Hexagonal Ti4GaC2S from first principles

The starting structure is a calculated one from the Open Quantum Materials Database.

r2SCAN: meta-GGA DFT (our DFT code), gave the structure
HSE06: hybrid DFT (our DFT code), relaxed for itself
PBEsol: plane-wave DFT (our DFT code), relaxed for itself

Computing times, on virtual CPUs of a shared AMD EPYC server
Method | k-points | One run
r2SCAN (our DFT code) | 13×13×3 | 50 s on 1 CPU
r2SCAN (VASP) | 13×13×3 | not given
PBEsol (our DFT code) | 13×13×3 | 33 s on 1 CPU
r2SCAN (our DFT code, second run) | 13×13×3 | 34 s on 1 CPU
HSEsol (our DFT code) | 11×11×3 | 1.9 min on 4 CPUs
HSE06 (our DFT code) | 11×11×3 | 1.9 min on 4 CPUs
RPA@r2SCAN (VASP) | n/a | not given
PBEsol+DMFT (w2dynamics) | 18×18×4 | not given
One run is the wall time to compute the 8-atom cell from scratch, at fixed geometry with those k-points, plus any analysis of its bands, orbitals and charges, which differs between methods. The RPA's time for a cell covers about twenty starts of its program, on the primitive cell and several k-meshes, which count as one run. DMFT's k-points and times are for primitive cells, which can have fewer atoms, and one run covers its bands and all the iterations of its loop.

The formation energy's elemental references include diamond-cubic C and the S8 molecule. HSE06 tends to make a metal's bands too wide and its moments too large, so a GGA is often nearer to measurement. The density of states is a broadened average over interpolated bands, and can be 20% or more from the value at the Fermi level itself.

{"space_group": "P-6m2 (No. 187)", "abc_angstrom": [3.136, 3.136, 12.271], "angles": [90, 90, 120], "sites": [["C", "2h", 0.3333, 0.6667, 0.2671], ["S", "1b", 0, 0, 0.5], ["Ti", "2i", 0.6667, 0.3333, 0.361], ["Ti", "2g", 0, 0, 0.177], ["Ga", "1e", 0.6667, 0.3333, 0]]}

Property | Method and value
Formation energy (eV/atom) | r2SCAN gives −1.174, HSE06 gives −1.168, PBEsol gives −1.117
Volume per atom (Å³) | r2SCAN gives 13.06, HSE06 gives 12.87, PBEsol gives 12.73
Bulk modulus (GPa) | PBEsol gives 167
Density of states at E_F (states/eV per atom) | r2SCAN gives 0.28, HSE06 gives 0.20, PBEsol gives 0.29
Shear modulus (GPa) | PBEsol gives 131
Debye temperature from elasticity (K) | PBEsol gives 707

It has no band gap in r2SCAN, and the states at the Fermi level are mainly Ti d. It has none in HSEsol or HSE06 either. Dynamical mean-field theory (PBEsol+DMFT in w2dynamics; U = 4.6 eV and J = 0.57 eV on Ti d; a static U of 3 eV on S p) describes the paramagnet at 600 K. Such results depend on U and J, and some true Mott insulators stay metals. The paramagnet is a Fermi liquid. It has a mass enhancement of 1.1 and no large unscreened d moment.

At 0 K, PBEsol finds no imaginary vibration at the zone centre. The RPA's numerical error is about 5 meV per atom in a crystal with a clear gap and 15 in one without, or at times three times that, so it doesn't resolve smaller differences. In RPA@r2SCAN (VASP), at the r2SCAN geometry, this crystal's formation energy from the elements is −1.092 eV/atom.